Relaxed structures: Hf3Ti4N7

The amount of Zr in Hf3Ti4N7 was varied, by putting it in place of one Ti atom (site 4 of 4) in cells of 28 and 14 atoms. In each cell the atoms and the lattice relaxed.

Zr substituting for Ti (site 4 of 4) in Hf3Ti4N7 (I4mm), 12.5% Zr, relaxed in r2SCAN:
28
Lattice="-3.118 3.118 0 -3.1179 -3.1179 0 1.559 1.559 15.4065" pbc="T T T"
Hf -1.559 -1.559 2.092
N -3.118 0 2.098
N 0 0 2.061
Hf -1.559 1.559 2.094
N -1.559 -1.559 4.337
N -1.559 1.559 4.335
Ti -3.118 0 4.396
Zr 0 0 4.365
Hf -1.559 -1.559 6.564
Hf -1.559 1.559 6.559
N -3.118 0 6.652
N 0 0 6.678
N -1.559 -1.559 8.902
N -1.559 1.559 8.903
Hf -3.118 0 8.956
Hf 0 0 8.961
N -3.118 0 11.111
N 0 0 11.118
Ti -1.559 -1.559 11.177
Ti -1.559 1.559 11.187
N -1.559 -1.559 13.214
Ti -3.118 0 13.207
Ti 0 0 13.209
N -1.559 1.559 13.216
Ti -1.559 1.559 15.239
Ti -1.559 -1.559 15.25
N -3.118 0 15.312
N 0 0 15.311

Zr substituting for Ti (site 4 of 4) in Hf3Ti4N7 (I4mm), 12.5% Zr, relaxed in PBEsol:
28
Lattice="-3.1 3.1 0 -3.1 -3.1 0 1.55 1.55 15.2925" pbc="T T T"
N 0 0 2.045
Hf -1.55 -1.55 2.078
N -3.1 0 2.09
Hf -1.55 1.55 2.08
N -1.55 -1.55 4.316
Ti -3.1 0 4.344
Zr 0 0 4.328
N -1.55 1.55 4.315
Hf -1.55 -1.55 6.532
Hf -1.55 1.55 6.528
N -3.1 0 6.578
N 0 0 6.614
N -1.55 -1.55 8.842
N -1.55 1.55 8.843
Hf -3.1 0 8.883
Hf 0 0 8.886
N -3.1 0 11.034
N 0 0 11.041
Ti -1.55 -1.55 11.082
Ti -1.55 1.55 11.088
N -1.55 -1.55 13.114
Ti -3.1 0 13.11
Ti 0 0 13.112
N -1.55 1.55 13.118
Ti -1.55 -1.55 15.148
Ti -1.55 1.55 15.142
N -3.1 0 15.194
N 0 0 15.193

Zr substituting for Ti (site 4 of 4) in Hf3Ti4N7 (I4mm), 12.5% Zr, relaxed in r2SCAN+SOC:
28
Lattice="-3.1173 3.1173 0 -3.1172 -3.1172 0 1.5586 1.5586 15.4028" pbc="T T T"
Hf -1.559 -1.559 2.091
N -3.117 0 2.098
N 0 0 2.06
Hf -1.559 1.559 2.094
N -1.559 -1.559 4.335
N -1.559 1.559 4.334
Ti -3.117 0 4.396
Zr 0 0 4.365
Hf -1.559 -1.559 6.562
Hf -1.559 1.559 6.557
N -3.117 0 6.651
N 0 0 6.677
N -1.559 -1.559 8.899
N -1.559 1.559 8.901
Hf -3.117 0 8.954
Hf 0 0 8.958
N -3.117 0 11.108
N 0 0 11.114
Ti -1.559 -1.559 11.174
Ti -1.559 1.559 11.185
N -1.559 -1.559 13.211
Ti -3.117 0 13.203
Ti 0 0 13.206
N -1.559 1.559 13.213
Ti -1.559 -1.559 15.246
Ti -1.559 1.559 15.235
N -3.117 0 15.309
N 0 0 15.308

Zr substituting for Ti (site 4 of 4) in Hf3Ti4N7 (I4mm), 12.5% Zr, relaxed in HSE06:
28
Lattice="-3.1075 3.1075 0 -3.1072 -3.1072 0 1.5536 1.5536 15.3547" pbc="T T T"
N 0 0 2.046
Hf -1.554 -1.554 2.084
N -3.107 0 2.08
Hf -1.554 1.554 2.088
N -1.554 -1.554 4.32
Zr 0 0 4.344
N -1.554 1.554 4.317
Ti -3.107 0 4.389
Hf -1.554 -1.554 6.542
Hf -1.554 1.554 6.533
N -3.107 0 6.63
N 0 0 6.652
N -1.554 -1.554 8.88
Hf -3.107 0 8.926
Hf 0 0 8.935
N -1.554 1.554 8.885
Ti -1.554 -1.554 11.147
N -3.107 0 11.081
N 0 0 11.09
Ti -1.554 1.554 11.165
N -1.554 -1.554 13.172
Ti -3.107 0 13.161
Ti 0 0 13.162
N -1.554 1.554 13.174
Ti -1.554 -1.554 15.193
Ti -1.554 1.554 15.174
N -3.107 0 15.254
N 0 0 15.251

Zr substituting for Ti (site 4 of 4) in Hf3Ti4N7 (I4mm), 25% Zr, relaxed in r2SCAN:
14
Lattice="0 -3.1369 0 -3.1369 0 0 1.5685 -1.5685 -15.4753" pbc="T T T"
Hf 0 -3.137 -13.433
N -1.568 -1.568 -13.42
N 0 -3.137 -11.134
Zr -1.568 -1.568 -11.072
Hf 0 -3.137 -8.834
N -1.568 -1.568 -8.732
N 0 -3.137 -6.511
Hf -1.568 -1.568 -6.451
N -1.568 -1.568 -4.303
Ti 0 -3.137 -4.229
N 0 -3.137 -2.21
Ti -1.568 -1.568 -2.214
Ti 0 -3.137 -0.192
N -1.568 -1.568 -0.117

Zr substituting for Ti (site 4 of 4) in Hf3Ti4N7 (I4mm), 25% Zr, relaxed in PBEsol:
14
Lattice="0 -3.1183 0 -3.1183 0 0 1.5591 -1.5591 -15.3626" pbc="T T T"
Hf 0 -3.118 -13.326
N -1.559 -1.559 -13.325
N 0 -3.118 -11.03
Zr -1.559 -1.559 -11.008
Hf 0 -3.118 -8.752
N -1.559 -1.559 -8.694
N 0 -3.118 -6.457
Hf -1.559 -1.559 -6.414
N -1.559 -1.559 -4.265
Ti 0 -3.118 -4.218
N 0 -3.118 -2.195
Ti -1.559 -1.559 -2.197
Ti 0 -3.118 -0.172
N -1.559 -1.559 -0.122

Zr substituting for Ti (site 4 of 4) in Hf3Ti4N7 (I4mm), 25% Zr, relaxed in r2SCAN+SOC:
14
Lattice="0 -3.1362 0 -3.1362 0 0 1.5681 -1.5681 -15.4727" pbc="T T T"
Hf 0 -3.136 -13.431
N -1.568 -1.568 -13.418
N 0 -3.136 -11.133
Zr -1.568 -1.568 -11.069
Hf 0 -3.136 -8.832
N -1.568 -1.568 -8.729
N 0 -3.136 -6.51
Hf -1.568 -1.568 -6.451
N -1.568 -1.568 -4.303
Ti 0 -3.136 -4.229
N 0 -3.136 -2.21
Ti -1.568 -1.568 -2.213
Ti 0 -3.136 -0.191
N -1.568 -1.568 -0.116

Zr substituting for Ti (site 4 of 4) in Hf3Ti4N7 (I4mm), 25% Zr, relaxed in HSE06:
14
Lattice="0 -3.1274 0 -3.1274 0 0 1.5637 -1.5637 -15.4149" pbc="T T T"
Hf 0 -3.127 -13.382
N -1.564 -1.564 -13.376
N 0 -3.127 -11.09
Zr -1.564 -1.564 -11.034
Hf 0 -3.127 -8.8
N -1.564 -1.564 -8.702
N 0 -3.127 -6.475
Hf -1.564 -1.564 -6.422
N -1.564 -1.564 -4.278
Ti 0 -3.127 -4.198
N 0 -3.127 -2.199
Ti -1.564 -1.564 -2.205
Ti 0 -3.127 -0.203
N -1.564 -1.564 -0.123
